Mg4ZrAg (P4/mmm)

This crystal was built from Mg4ScAg (P4/mmm) by replacing Sc by Zr.

Our DFT code relaxed the cell in PBEsol, with our DFT code's soft PAW datasets, plane waves to 420 eV, Gaussian smearing of 0.1 eV. A copy was also relaxed with the machine-learned potential PET-MAD-S 1.6.

Computing times, on virtual CPUs of a shared AMD EPYC server
Method | k-points | One run
PBEsol (our DFT code) | 11×11×3 | 20 s on 1 CPU
r2SCAN+rVV10 (VASP) | 11×11×3 | not given
TM (VASP) | 11×11×3 | not given
HSE06 (our DFT code) | 9×9×3 | 33 s on 4 CPUs
PET-MAD-S 1.6 | n/a | under 1 s on 1 CPU
One run is the wall time to compute the 6-atom cell from scratch, at fixed geometry with those k-points, plus any analysis of its bands, orbitals and charges, which differs between methods.

In a related crystal, the resistivity from phonons at 300 K (mean over directions) still moved with denser meshes of phonons and over the Fermi surface. The plasma energy is the unscreened one, from the bands' slopes on the Fermi surface, which was sampled on a fine grid of its own, and not on the k-mesh. It is not the plasmon's energy, which is shifted by transitions between bands. Among metals that have been measured, Drude fits to optical data mostly come within 10% of such values for simple and noble metals. They are up to about 40% lower for transition metals and their compounds, and lower still for strongly correlated ones. The mean over directions is a root mean square, and can be far from the value in any one direction: here the values in the basal plane and along c differ by a factor of up to 1.9. The resistivity is only the part that phonons cause in a perfect, ordered crystal, by the Boltzmann equation with harmonic phonons and no thermal expansion. In tests, half of 74 compounds measured 1.1 to 2 times r2SCAN's value, or 1.2 to 2.1 times PBEsol's, in part from their defects. A quarter measured more, carbides often several times as much, and a few about a third less than was computed. The mean over directions is the inverse of the mean conductivity, and is near a polycrystal's value.

The crystal is tetragonal (P4/mmm). Its primitive cell in extended XYZ format, in Å:
6
Lattice="3.2504 0 0 0 3.2504 0 0 0 11.5696" pbc="T T T"
Mg 0 0 4.165
Mg 0 0 7.405
Mg 1.625 1.625 2.078
Mg 1.625 1.625 9.492
Zr 0 0 0
Ag 1.625 1.625 5.785

Method | Formation energy (eV/atom) | Volume per atom (Å³) | Resistivity from phonons at 300 K (mean over directions), in μΩ cm | Drude plasma energy (mean over directions), in eV
PBEsol | −0.074 | 20.37 | 14.3 | 4.53
PET-MAD-S 1.6 | −0.068 | 20.71 | n/a | n/a

It has no band gap in PBEsol. It has none in HSE06 either. Local-orbital PBEsol in the program CP2K has no result, as its relaxation didn't settle in 14 steps.

At 0 K, PBEsol finds no imaginary vibration in a supercell of 192 atoms.